BaInAu2Zn (I-4m2)

This crystal was modelled from BaMgAu2Zn (I-4m2) by replacing Mg by In.

Method
r2SCAN: meta-GGA DFT (our DFT code), gave the structure
HSE06: hybrid DFT (our DFT code), relaxed for itself

Computing times, on virtual CPUs of a shared AMD EPYC server
Method | k-points | One run
r2SCAN (our DFT code) | 9×9×9 | 89 s on 1 CPU
r2SCAN-L (VASP) | 9×9×9 | not given
r2SCAN+SOC (our DFT code) | 9×9×9 | 2.6 min on 1 CPU
HSE06 (our DFT code) | 7×7×7 | 38 s on 6 CPUs
HSE12s+SOC (our DFT code) | 7×7×7 | 3 min on 16 CPUs
One run is the wall time to compute the 5-atom cell from scratch, at fixed geometry with those k-points, plus any analysis of its bands, orbitals and charges, which differs between methods.

The plasma energy is the unscreened one, from the bands' slopes on the Fermi surface, which was sampled on a fine grid of its own, and not on the k-mesh. It is not the plasmon's energy, which is shifted by transitions between bands. Among metals that have been measured, Drude fits to optical data mostly come within 10% of such values for simple and noble metals. They are up to about 40% lower for transition metals and their compounds, and lower still for strongly correlated ones. The mean over directions is a root mean square. Spin-orbit coupling can matter with Au: in tests on metals with 5d elements, it lowered the plasma energy by 5% typically and 17% at most. The resistivity is only the part that phonons cause in a perfect, ordered crystal, by the Boltzmann equation with harmonic phonons and no thermal expansion. In tests, half of 74 compounds measured 1.1 to 2 times r2SCAN's value, or 1.2 to 2.1 times PBEsol's, in part from their defects. A quarter measured more, carbides often several times as much, and a few about a third less than was computed. Spin-orbit coupling is left out, and can matter with Au: in tests with Ta, W, Re, Ir and Pt, leaving it out put the resistivity 4 to 36% low. The mean over directions is the inverse of the mean conductivity, and is near a polycrystal's value. HSE06 tends to make a metal's bands too wide and its moments too large, so a GGA is often nearer to measurement.

Structure
The crystal is tetragonal (I-4m2). Its primitive cell in extended XYZ format, in Å:
5
Lattice="-4.5415 0 0 0 4.5415 0 2.2707 -2.2707 -5.9826" pbc="T T T"
In 0 2.271 -2.991
Zn -2.271 0 -2.991
Ba 0 0 0
Au -2.271 2.271 -1.435
Au 0 0 -4.548

Stability
At 0 K, r2SCAN finds no imaginary vibration in a supercell of 135 atoms.

Properties
Formation energy (eV/atom): r2SCAN gives −0.580, HSE06 gives −0.524
Volume per atom (Å³): r2SCAN gives 24.68, HSE06 gives 25.07
Resistivity from phonons at 300 K (mean over directions), in μΩ cm: r2SCAN gives 28.1
Drude plasma energy (mean over directions), in eV: r2SCAN gives 5.12

It has no band gap in r2SCAN. It has none in HSE06 or HSE12s+SOC either. Local-orbital LDA in the program SIESTA disagrees on the volume per atom, giving 22.78 Å³. Local-orbital rev-vdW-DF2 in the program CP2K has no result, as it failed a test of convergence.